Relaxed structures: SnSi5C3Ge3

In SnSi5C3Ge3, one Ge atom in 6 (site 1 of 3) was replaced by P, As or Sb. All runs used one cell of 24 atoms, in which the atoms and the lattice relaxed.

SnSi5C3Ge3 (P1), relaxed in r2SCAN:
24
Lattice="-0.0012 -7.1031 0.0006 2.0703 3.5523 -5.8405 7.3091 1.7765 5.8629" pbc="T T T"
Sn 2.247 -1.775 -4.744
Sn 2.247 1.776 -4.744
Si 4.786 0.003 -2.596
Si 4.786 3.555 -2.596
Si 0.993 -3.552 -1.747
Si 0.993 0 -1.747
Ge 3.337 -3.551 -0.86
Ge 3.337 0 -0.86
Si 7.358 -1.774 -0.512
Si 7.359 1.777 -0.512
Si 4.311 -1.776 0.345
Si 4.311 1.776 0.345
C 6.169 -1.775 1.025
C 6.17 1.777 1.025
Ge 2.598 -5.325 1.871
Ge 2.599 -1.774 1.871
Si 6.419 -3.551 2.091
Si 6.42 0 2.091
C 8.122 -3.552 2.999
C 8.122 0 2.999
Ge 4.898 -3.551 3.914
Ge 4.899 0.001 3.914
C 7.131 -5.327 5.664
C 7.131 -1.775 5.664

SnSi5C3Ge3 (P1), relaxed in PBE:
24
Lattice="-0.0013 -7.1292 0.0003 2.0864 3.5652 -5.8722 7.3847 1.7834 5.9017" pbc="T T T"
Sn 2.266 -1.782 -4.77
Sn 2.267 1.783 -4.77
Si 4.819 0 -2.593
Si 4.819 3.565 -2.593
Si 0.976 -3.565 -1.766
Si 0.977 0 -1.766
Ge 3.345 -3.563 -0.845
Ge 3.346 0.001 -0.845
Si 7.435 -1.78 -0.505
Si 7.436 1.784 -0.505
Si 4.389 -1.781 0.348
Si 4.389 1.783 0.348
C 6.246 -1.78 1.038
C 6.246 1.784 1.038
Ge 2.641 -5.347 1.874
Ge 2.642 -1.782 1.873
Si 6.488 -3.564 2.1
Si 6.489 0.001 2.1
C 8.192 -3.564 3.027
C 8.193 0 3.027
Ge 4.943 -3.563 3.932
Ge 4.943 0.001 3.931
C 7.201 -5.346 5.694
C 7.202 -1.781 5.694

P substituting for Ge (site 1 of 3) in SnSi5C3Ge3 (P1), 1 in 6, relaxed in r2SCAN:
24
Lattice="0.001 -7.0854 -0.0006 2.0665 3.5419 -5.827 7.229 1.7709 5.8254" pbc="T T T"
Sn 2.243 -1.758 -4.714
Sn 2.208 1.757 -4.736
Si 4.836 0.001 -2.57
Si 4.711 3.543 -2.602
Si 0.975 -3.545 -1.754
Si 0.988 0 -1.765
Ge 3.286 -3.545 -0.857
Ge 3.333 0 -0.872
Si 7.303 -1.778 -0.527
Si 7.284 1.776 -0.533
Si 4.259 -1.776 0.326
Si 4.262 1.774 0.324
C 6.109 -1.758 1.005
C 6.105 1.755 1.004
Ge 2.598 -5.301 1.878
Ge 2.576 -1.781 1.873
Si 6.359 -3.548 2.035
Si 6.359 0.001 2.045
C 8.014 -3.549 2.986
C 8.038 0.004 2.975
P 4.892 -3.544 3.927
Ge 4.834 0.002 3.861
C 7.073 -5.296 5.623
C 7.042 -1.791 5.609

P substituting for Ge (site 1 of 3) in SnSi5C3Ge3 (P1), 1 in 6, relaxed in PBE:
24
Lattice="0.0003 -7.0991 -0.0007 2.0756 3.5489 -5.8583 7.3138 1.775 5.8759" pbc="T T T"
Sn 2.225 1.759 -4.765
Sn 2.262 -1.76 -4.742
Si 4.882 0.003 -2.552
Si 4.733 3.55 -2.586
Si 0.953 -3.552 -1.779
Si 0.968 0 -1.79
Ge 3.338 0 -0.858
Ge 3.282 -3.552 -0.831
Si 7.381 -1.782 -0.514
Si 7.36 1.781 -0.52
Si 4.341 -1.777 0.337
Si 4.342 1.776 0.336
C 6.19 -1.761 1.027
C 6.184 1.758 1.027
Ge 2.645 -5.31 1.889
Ge 2.625 -1.785 1.882
Si 6.432 -3.554 2.057
Si 6.431 0.001 2.065
C 8.09 -3.555 3.022
C 8.113 0.004 3.009
Ge 4.879 0.002 3.884
P 4.951 -3.55 3.959
C 7.119 -1.794 5.646
C 7.153 -5.305 5.662

As substituting for Ge (site 1 of 3) in SnSi5C3Ge3 (P1), 1 in 6, relaxed in r2SCAN:
24
Lattice="0.0003 -7.1255 -0.0001 2.0751 3.5626 -5.8471 7.2519 1.7811 5.8429" pbc="T T T"
Sn 2.225 1.773 -4.756
Sn 2.245 -1.774 -4.74
Si 4.761 -0.001 -2.625
Si 4.734 3.565 -2.608
Si 0.986 -3.565 -1.752
Si 0.994 0.001 -1.758
Ge 3.309 -3.563 -0.856
Ge 3.337 0 -0.863
Si 7.331 -1.829 -0.507
Si 7.321 1.828 -0.51
Si 4.276 -1.784 0.329
Si 4.28 1.784 0.325
C 6.133 -1.777 1.012
C 6.131 1.775 1.012
Ge 2.593 -5.35 1.87
Ge 2.581 -1.774 1.872
Si 6.424 -3.565 2.006
Si 6.381 0 2.057
C 8.055 -3.565 3.001
C 8.065 0.001 2.985
As 4.885 -3.563 3.919
Ge 4.852 0.001 3.874
C 7.092 -5.33 5.642
C 7.075 -1.797 5.634

As substituting for Ge (site 1 of 3) in SnSi5C3Ge3 (P1), 1 in 6, relaxed in PBE:
24
Lattice="0 -7.1422 -0.0007 2.0845 3.5706 -5.8818 7.3372 1.7861 5.8968" pbc="T T T"
Sn 2.263 -1.779 -4.772
Sn 2.245 1.777 -4.788
Si 4.794 -0.001 -2.618
Si 4.758 3.575 -2.589
Si 0.965 -3.574 -1.779
Si 0.974 0.001 -1.784
Ge 3.306 -3.57 -0.828
Ge 3.343 0 -0.848
Si 7.41 -1.835 -0.494
Si 7.398 1.834 -0.496
Si 4.359 -1.786 0.341
Si 4.363 1.786 0.336
C 6.214 -1.781 1.035
C 6.212 1.779 1.036
Ge 2.642 -5.366 1.878
Ge 2.632 -1.771 1.883
Si 6.498 -3.573 2.03
Si 6.456 0.001 2.079
C 8.132 -3.573 3.037
C 8.142 0.002 3.023
Ge 4.9 0.001 3.902
As 4.937 -3.572 3.951
C 7.172 -5.342 5.682
C 7.155 -1.8 5.674

Sb substituting for Ge (site 1 of 3) in SnSi5C3Ge3 (P1), 1 in 6, relaxed in r2SCAN:
24
Lattice="0.0002 -7.2004 -0.0003 2.0918 3.5999 -5.892 7.3054 1.8002 5.8864" pbc="T T T"
Sn 2.254 -1.811 -4.796
Sn 2.259 1.811 -4.801
Si 4.599 -0.001 -2.735
Si 4.796 3.599 -2.613
Si 1.007 -3.604 -1.755
Si 1 0.005 -1.75
Ge 3.36 -3.601 -0.854
Ge 3.345 0.001 -0.841
Si 7.387 -1.903 -0.477
Si 7.403 1.903 -0.467
Si 4.324 -1.802 0.334
Si 4.328 1.802 0.337
C 6.19 -1.806 1.027
C 6.196 1.806 1.031
Ge 2.593 -5.447 1.863
Ge 2.595 -1.757 1.864
Si 6.538 -3.597 1.976
Si 6.44 -0.004 2.082
C 8.144 -3.592 3.031
C 8.131 -0.007 3.011
Sb 4.852 -3.596 3.897
Ge 4.907 -0.004 3.916
C 7.133 -5.392 5.679
C 7.155 -1.807 5.694

Sb substituting for Ge (site 1 of 3) in SnSi5C3Ge3 (P1), 1 in 6, relaxed in PBE:
24
Lattice="-0.0008 -7.2091 -0.0011 2.1015 3.6038 -5.9283 7.3934 1.804 5.943" pbc="T T T"
Sn 2.274 -1.814 -4.829
Sn 2.284 1.813 -4.834
Si 4.615 -0.004 -2.738
Si 4.826 3.606 -2.587
Si 0.984 -3.607 -1.784
Si 0.981 0.003 -1.777
Ge 3.357 -3.604 -0.825
Ge 3.351 0.001 -0.82
Si 7.469 -1.903 -0.463
Si 7.486 1.905 -0.452
Si 4.41 -1.803 0.348
Si 4.418 1.804 0.348
C 6.274 -1.81 1.052
C 6.283 1.811 1.057
Ge 2.646 -5.463 1.867
Ge 2.651 -1.748 1.878
Si 6.609 -3.599 2.009
Si 6.522 -0.003 2.104
C 8.219 -3.594 3.07
C 8.211 -0.006 3.052
Sb 4.886 -3.599 3.927
Ge 4.962 -0.002 3.943
C 7.214 -5.396 5.718
C 7.238 -1.808 5.735
